SrZn2InGa (I4mm)

The starting structure is a calculated one from the Open Quantum Materials Database.

We optimised the atoms and lattice with plane-wave r2SCAN in our DFT code, keeping the symmetry. For comparison we relaxed it with PBEsol (our DFT code).

Computing times, on virtual CPUs of a shared AMD EPYC server
Method | k-points | One run
r2SCAN (our DFT code) | 9×9×9 | 70 s on 1 CPU
PBEsol (our DFT code) | 9×9×9 | 46 s on 1 CPU
r2SCAN-L (VASP) | 9×9×9 | not given
r2SCAN+SOC (our DFT code) | 9×9×9 | 1.8 min on 1 CPU
HSE06 (our DFT code) | 7×7×7 | 38 s on 4 CPUs
HSEsol (our DFT code) | 7×7×7 | 57 s on 4 CPUs
One run is the wall time to compute the 5-atom cell from scratch, at fixed geometry with those k-points, plus any analysis of its bands, orbitals and charges, which differs between methods.

The plasma energy is the unscreened one, from the bands' slopes on the Fermi surface, which was sampled on a fine grid of its own, and not on the k-mesh. It is not the plasmon's energy, which is shifted by transitions between bands. Among metals that have been measured, Drude fits to optical data mostly come within 10% of such values for simple and noble metals. They are up to about 40% lower for transition metals and their compounds, and lower still for strongly correlated ones. The mean over directions is a root mean square. The product ρλ of resistivity and mean free path follows from the Fermi surface alone, which was sampled on a fine grid of its own, and not on the k-mesh. It assumes one mean free path λ for all electrons, and gives neither ρ nor λ by itself. The smaller it is, the less resistivity a thin film's or wire's surfaces add. As a guide to real films it is rough: among metals that have been measured, fits to resistivity against thickness match it for some, and are larger for most, at times tenfold. The mean over directions is a harmonic one.

Method | Formation energy (eV/atom) | Volume per atom (Å³) | Drude plasma energy (mean over directions), in eV | Resistivity times mean free path, ρλ (mean over directions), in 10⁻¹⁶ Ω m²
r2SCAN | −0.374 | 22.09 | 5.78 | 14.2
PBEsol | −0.319 | 21.51 | 5.77 | 13.7

It has no band gap in r2SCAN. It has none in HSE06 or HSEsol either.

At 0 K, PBEsol finds no imaginary vibration in a supercell of 135 atoms.

The crystal is tetragonal (I4mm). Its primitive cell in JSON:
{"lattice_angstrom": [[0.0, -4.4218, 0.0], [-4.4218, 0.0, 0.0], [2.2109, -2.2109, -5.6484]], "species": ["Zn", "Zn", "Ga", "Sr", "In"], "fractional": [[0.7337, 0.7663, 0.5327], [0.2337, 0.2663, 0.5327], [0.6178, 0.3822, 0.7643], [0.0016, 0.9984, 0.9968], [0.3761, 0.6239, 0.2479]]}